Orthorhombic Rb2SiP2 from first principles

Rb2SiP2 was modelled from K2SiP2 (Ibam) by replacing K by Rb.

Structure relaxed by r2SCAN in our DFT code. Also run on that structure: the hybrid HSE06 (VASP). Relaxed separately: PBEsol (our DFT code) and the machine-learned potential MACE-MPA-0.

Computing times, on virtual CPUs of a shared AMD EPYC server
Method | k-points | One run
r2SCAN (our DFT code) | 6×6×6 | 74 s on 1 CPU
PBEsol (our DFT code) | 6×6×6 | 40 s on 1 CPU
r2SCAN+D3(BJ) (our DFT code) | 6×6×6 | 39 s on 1 CPU
HLE17 (VASP) | 6×6×6 | not given
r2SCAN0 (VASP) | 3×3×3 | not given
HSE06 (VASP) | 3×3×3 | not given
MACE-MPA-0 | n/a | under 1 s on 1 CPU
One run is the wall time to compute the 10-atom cell from scratch, at fixed geometry with those k-points, plus any analysis of its bands, orbitals and charges, which differs between methods.

The formation energy's elemental references include orthorhombic P.

The crystal is orthorhombic, Ibam (No. 72), with a = 7.176 Å, b = 13.552 Å, c = 6.147 Å. Its sites are Si 4a (0, 0, 1/4); P 8j (0.343, 0.4081, 0); Rb 8j (0.338, 0.1468, 0).

At 0 K, r2SCAN finds no imaginary vibration at the zone centre.

Property | r2SCAN | HSE06 | PBEsol | MACE-MPA-0
Band gap (eV) | 1.52 | 1.96 | 1.13 | n/a
Formation energy (eV/atom) | −0.605 | n/a | −0.492 | −0.490
Volume per atom (Å³) | 29.89 | n/a | 29.02 | 29.37
Mean static permittivity | 8.7 | n/a | 9.8 | n/a
Bulk modulus (GPa) | n/a | n/a | 23 | 32
Harmonic-mean electron mass (m_e) | 0.625 | n/a | 0.599 | n/a
Harmonic-mean hole mass (m_e) | 0.88 | n/a | 0.80 | n/a
Long-wavelength refractive index | 2.22 | n/a | 2.37 | n/a
Shear modulus (GPa) | n/a | n/a | 12 | 12
Debye temperature from elasticity (K) | n/a | n/a | 214 | 221
Highest TO phonon at Γ (cm⁻¹) | 479 | n/a | 477 | 423

In r2SCAN the gap is indirect; the valence edge is mainly P p. r2SCAN0 typically makes a semiconductor's gap 0.7 eV too wide. The hybrid r2SCAN0 in the program VASP disagrees on the band gap, giving 2.83 eV. HLE17 in the program VASP disagrees on the harmonic-mean hole mass, giving 1.24 m_e.